Crystal record: Ba2CaSrTaNbO9 (P3m1)

Ba2CaSrTaNbO9 was derived from Ba3SrTa2O9 (P-3m1) by replacing 50% of the Ta by Nb in an ordered pattern, then replacing 33.3% of the Ba by Ca in an ordered pattern.

Method
The geometry is from r2SCAN (our DFT code, 500 eV cutoff) under symmetry constraints. Single-point runs followed with the hybrid HSE06 (our DFT code). Values from PBEsol (our DFT code) follow a separate relaxation.

Computing times, on virtual CPUs of a shared AMD EPYC server
Method | k-points | One run
r2SCAN (our DFT code) | 5×5×4 | 55 s on 1 CPU
PBEsol (our DFT code) | 5×5×4 | 40 s on 1 CPU
r2SCAN+D3(BJ) (our DFT code) | 5×5×4 | 48 s on 1 CPU
HISS (our DFT code) | 3×3×2 | 75 s on 1 CPU
HSE06 (our DFT code) | 3×3×2 | 57 s on 1 CPU
HSE06+BSE (VASP) | 5×5×3 | not given
One run is the wall time to compute the 15-atom cell from scratch, at fixed geometry with those k-points, plus any analysis of its bands, orbitals and charges, which differs between methods. The time of a method with +BSE in its name includes its semilocal bands and screening, but not the run whose gap it borrows.

A machine-learned potential finds that this structure, once disturbed, distorts and gains at least 37 meV per atom.

Structure
The crystal is trigonal (P3m1). Its primitive cell in extended XYZ format, in Å:
15
Lattice="5.8589 0 0 -2.9294 5.074 0 0 0 7.7294" pbc="T T T"
O 2.929 0.014 7.721
O 4.382 2.53 7.721
O 1.477 2.53 7.721
O -1.384 4.181 5.433
O 4.358 0.867 2.196
O 0 1.785 5.433
O 2.929 3.341 2.196
O 1.384 4.181 5.433
O 1.501 0.867 2.196
Sr 0 0 3.888
Ca 0 0 0.382
Ba 0 3.383 2.284
Ba 2.929 1.691 5.474
Nb 0 3.383 6.419
Ta 2.929 1.691 1.204

Properties
Property | Method and value
Band gap (eV) | r2SCAN gives 3.69, HSE06 gives 4.68, PBEsol gives 3.24
Formation energy (eV/atom) | r2SCAN gives −3.161, PBEsol gives −2.968
Volume per atom (Å³) | r2SCAN gives 15.32, PBEsol gives 15.16
Long-wavelength refractive index | r2SCAN gives 2.02, PBEsol gives 2.10

In r2SCAN the gap is nearly direct; the valence edge is mainly O p; the conduction edge is mainly Nb d and Ta d. Excitons were added by the Bethe-Salpeter equation (HSE06+BSE, in VASP), on PBEsol bands moved rigidly to the gap of HSE06. In tests, such excitons' binding energies lay up to 35% above those of published calculations. The ions are held still. In a polar crystal their screening weakens the real binding, at times severalfold if it is well under 1 eV. The equation's k-mesh and limited bands can put its refractive index 5% off, or 10% near the absorption edge. HSE06's gap is often 1 to 3 eV too narrow in a wide-gap crystal, and about 1 eV in a thin film, which puts the excitons too low by as much, and an index up to 15% too high. In HSE06+BSE, the lowest direct exciton's binding energy is 0.80 eV, the lowest bright exciton's energy is 4.16 eV and the mean refractive index at 589 nm is 2.16. The binding energy counts from the smallest direct gap, and that exciton is dark or weak.

Stability
At 0 K, r2SCAN finds it unstable, with imaginary vibration at the zone centre (down to 137i cm⁻¹).